Relaxed structures: ZrTiN

Films of ZrTiN with (100) faces were cut to different thicknesses. Each has the bulk's composition, and bare surfaces. Indices refer to the conventional cell of the ordered crystal (Pmn21). The in-plane lattice was held at the bulk's, and all atoms relaxed.

The (100) surface of ZrTiN (Pmn21), 4.7 Å film, relaxed in LDA (Quantum ESPRESSO):
9
Lattice="5.1144 0 0 0 5.1033 0 0 0 16.1251" pbc="T T F"
N 1.131 2.502 6.548
Zr 2.709 1.184 6.564
Ti 4.977 3.915 6.742
N 3.933 0.058 8.063
Ti 0.264 1.5 8.063
Zr 2.329 3.654 8.063
Ti 4.977 3.915 9.383
Zr 2.709 1.184 9.561
N 1.131 2.502 9.577

The (100) surface of ZrTiN (Pmn21), 6.3 Å film, relaxed in LDA (Quantum ESPRESSO):
12
Lattice="5.1144 0 0 0 5.1033 0 0 0 17.6876" pbc="T T F"
Zr 2.694 1.227 6.523
N 1.041 2.42 6.599
Ti 4.964 3.888 6.717
N 3.93 0.062 7.924
Zr 2.297 3.677 8.049
Ti 0.274 1.484 8.2
Ti 4.84 4.036 9.487
Zr 2.817 1.125 9.639
N 1.185 2.614 9.763
Ti 0.15 1.337 10.971
N 4.073 4.971 11.088
Zr 2.42 3.779 11.165

The (100) surface of ZrTiN (Pmn21), 7.8 Å film, relaxed in LDA (Quantum ESPRESSO):
15
Lattice="5.1144 0 0 0 5.1033 0 0 0 19.2501" pbc="T T F"
Zr 2.733 1.209 6.515
N 1.063 2.414 6.596
Ti 4.956 3.889 6.75
N 3.958 0.048 7.971
Zr 2.301 3.684 8.02
Ti 0.295 1.473 8.163
Zr 2.846 1.127 9.625
N 1.196 2.583 9.625
Ti 4.849 4.027 9.625
Ti 0.295 1.473 11.087
Zr 2.301 3.684 11.23
N 3.958 0.048 11.28
Ti 4.956 3.889 12.501
Zr 2.733 1.209 12.735
N 1.063 2.414 12.654
